Relaxed structures: Mg2Pd3O8

One point defect at a time was put into Mg2Pd3O8: O vacancy (next to 3 Pd); Mg vacancy (6-fold site). The perfect cell has 26 atoms. Its lattice was held, and the atoms relaxed.

Mg2Pd3O8 (P63mc), relaxed in PBEsol (Quantum ESPRESSO):
{"group": "P6_3mc", "cell": {"a": 6.075, "c": 9.042}, "sites": [["Mg", "2b", "1/3", "2/3", 0.5291], ["Mg", "2b", "1/3", "2/3", 0.9055], ["O", "2a", 0, 0, 0.3568], ["O", "2b", "1/3", "2/3", 0.1352], ["O", "6c", 0.034, 0.517, 0.3726], ["O", "6c", 0.1603, 0.3207, 0.636], ["Pd", "6c", 0.1653, 0.3306, 0.2471]]}

A neutral O vacancy (next to 3 Pd) in Mg2Pd3O8 (P63mc), 26-atom cell, relaxed in PBEsol (Quantum ESPRESSO):
{"group": "P3m1", "cell": {"a": 6.075, "c": 9.042}, "sites": [["Mg", "1b", "1/3", "2/3", 0.5289], ["Mg", "1b", "1/3", "2/3", 0.9068], ["Mg", "1c", "2/3", "1/3", 0.0242], ["Mg", "1c", "2/3", "1/3", 0.4086], ["O", "1a", 0, 0, 0.3561], ["O", "1b", "1/3", "2/3", 0.1356], ["O", "1c", "2/3", "1/3", 0.6387], ["O", "3d", 0.0338, 0.5169, 0.3727], ["O", "3d", 0.1595, 0.3191, 0.6381], ["O", "3d", 0.3184, 0.1592, 0.1339], ["O", "3d", 0.5159, 0.0317, 0.8719], ["Pd", "3d", 0.1652, 0.3303, 0.2464], ["Pd", "3d", 0.3195, 0.1597, 0.7479]]}

A neutral Mg vacancy (6-fold site) in Mg2Pd3O8 (P63mc), 26-atom cell, spin-polarized, relaxed in PBEsol (Quantum ESPRESSO):
{"group": "P3m1", "cell": {"a": 6.075, "c": 9.042}, "sites": [["Mg", "1a", 0, 0, 0.0309], ["Mg", "1a", 0, 0, 0.4202], ["Mg", "1c", "2/3", "1/3", 0.7777], ["O", "1a", 0, 0, 0.6445], ["O", "1b", "1/3", "2/3", 0.3602], ["O", "1b", "1/3", "2/3", 0.8667], ["O", "1c", "2/3", "1/3", 0.1396], ["O", "3d", 0.0063, 0.5032, 0.6513], ["O", "3d", 0.1734, 0.3468, 0.1412], ["O", "3d", 0.3086, 0.1543, 0.8767], ["O", "3d", 0.359, 0.1795, 0.3642], ["Pd", "3d", 0.1685, 0.337, 0.7561], ["Pd", "3d", 0.5001, 0.0001, 0.2498]]}
